Crystal record: CaMg2P2O8 (R3m)

This crystal was derived from Ca3P2O8 (R-3m) by replacing 66.7% of the Ca by Mg in an ordered pattern.

PBEsol: plane-wave DFT (VASP), gave the structure

Computing times, on virtual CPUs of a shared server
Method | k-points | One run
PBEsol (VASP) | 6×6×6 | 1.7 min on 1 CPU
One run is the wall time to compute the 13-atom cell from scratch, at fixed geometry with those k-points, plus any analysis of its bands, orbitals and charges, which differs between methods.

A machine-learned potential finds that this structure, once disturbed, distorts and gains at least 96 meV per atom. The formation energy's elemental references include orthorhombic P.

Trigonal, R3m (No. 160, hexagonal axes), with a = 5.199 Å, c = 17.239 Å
O 9b (0.0059, 0.5029, 0.2385), 9b (0.1690, 0.3379, 0.0957), 3a (0, 0, 0.3104), 3a (0, 0, 0.6867)
P 3a (0, 0, 0.3987), 3a (0, 0, 0.6000)
Mg 3a (0, 0, 0.0000), 3a (0, 0, 0.1952)
Ca 3a (0, 0, 0.8063)

Ca has 4 O at 2.06 to 2.29 Å; P has 4 O at 1.50 to 1.57 Å.

At 0 K, PBEsol finds it unstable, with imaginary vibration at the zone centre (down to 127i cm⁻¹).

Band gap (eV): PBEsol gives 4.42
Formation energy (eV/atom): PBEsol gives −2.660
Volume per atom (Å³): PBEsol gives 10.35
Harmonic-mean electron mass (m_e): PBEsol gives 0.438
Long-wavelength refractive index: PBEsol gives 1.78

In PBEsol the gap is direct; the valence edge is mainly O p; the conduction edge is mainly O s and Mg s.